Relaxed structures: Ti3Ir

Films of Ti3Ir with (010) faces were cut to different thicknesses. Each has the bulk's composition, and bare surfaces. Indices refer to the conventional cell of the ordered crystal (Immm). On the cubic axes of the simpler crystal in which Ti and Ir aren't told apart, (010) is of the type {110}. The in-plane lattice was held at the bulk's, and all atoms relaxed.

The (010) surface of Ti3Ir (Immm), 4.4 Å film, relaxed in r2SCAN:
8
Lattice="9.1317 0 0 0 3.0744 0 0 0 15.1999" pbc="T T F"
Ti 4.566 1.537 6.281
Ti 2.03 0 6.502
Ti 7.102 0 6.502
Ir 0 1.537 7.016
Ir 4.566 0 8.184
Ti 2.536 1.537 8.698
Ti 6.596 1.537 8.698
Ti 0 0 8.919

The (010) surface of Ti3Ir (Immm), 4.4 Å film, relaxed in PBEsol:
8
Lattice="9.0632 0 0 0 3.0435 0 0 0 15.1999" pbc="T T F"
Ti 4.532 1.522 6.289
Ti 2.045 0 6.514
Ti 7.018 0 6.514
Ir 0 1.522 7
Ir 4.532 0 8.2
Ti 2.486 1.522 8.686
Ti 6.577 1.522 8.686
Ti 0 0 8.911

The (010) surface of Ti3Ir (Immm), 6.6 Å film, relaxed in r2SCAN:
12
Lattice="9.1317 0 0 0 3.0744 0 0 0 17.3999" pbc="T T F"
Ti 2.072 0 6.407
Ti 7.06 0 6.407
Ti 4.566 1.537 6.613
Ir 0 1.537 6.669
Ti 0 0 8.7
Ir 4.566 0 8.7
Ti 2.377 1.537 8.7
Ti 6.754 1.537 8.7
Ir 0 1.537 10.731
Ti 4.566 1.537 10.787
Ti 2.072 0 10.993
Ti 7.06 0 10.993

The (010) surface of Ti3Ir (Immm), 6.6 Å film, relaxed in PBEsol:
12
Lattice="9.0632 0 0 0 3.0435 0 0 0 17.3999" pbc="T T F"
Ti 2.108 0 6.466
Ti 6.955 0 6.466
Ti 4.532 1.522 6.581
Ir 0 1.522 6.683
Ti 0 0 8.7
Ir 4.532 0 8.7
Ti 2.355 1.522 8.7
Ti 6.709 1.522 8.7
Ir 0 1.522 10.716
Ti 4.532 1.522 10.818
Ti 2.108 0 10.934
Ti 6.955 0 10.934

The (010) surface of Ti3Ir (Immm), 8.8 Å film, relaxed in r2SCAN:
16
Lattice="9.1317 0 0 0 3.0744 0 0 0 19.5998" pbc="T T F"
Ti 2.077 0 6.387
Ti 7.054 0 6.387
Ti 4.566 1.537 6.549
Ir 0 1.537 6.735
Ti 0 0 8.734
Ir 4.566 0 8.66
Ti 2.388 1.537 8.65
Ti 6.744 1.537 8.65
Ti 2.178 0 10.95
Ti 6.954 0 10.95
Ir 0 1.537 10.94
Ti 4.566 1.537 10.866
Ir 4.566 0 12.865
Ti 0 0 13.05
Ti 2.489 1.537 13.213
Ti 6.643 1.537 13.213

The (010) surface of Ti3Ir (Immm), 8.8 Å film, relaxed in PBEsol:
16
Lattice="9.0632 0 0 0 3.0435 0 0 0 19.5998" pbc="T T F"
Ti 2.098 0 6.442
Ti 6.965 0 6.442
Ti 4.532 1.522 6.534
Ir 0 1.522 6.761
Ir 4.532 0 8.655
Ti 2.358 1.522 8.667
Ti 6.705 1.522 8.667
Ti 0 0 8.751
Ti 4.532 1.522 10.848
Ti 2.173 0 10.933
Ti 6.89 0 10.933
Ir 0 1.522 10.945
Ir 4.532 0 12.839
Ti 0 0 13.065
Ti 2.434 1.522 13.157
Ti 6.63 1.522 13.157
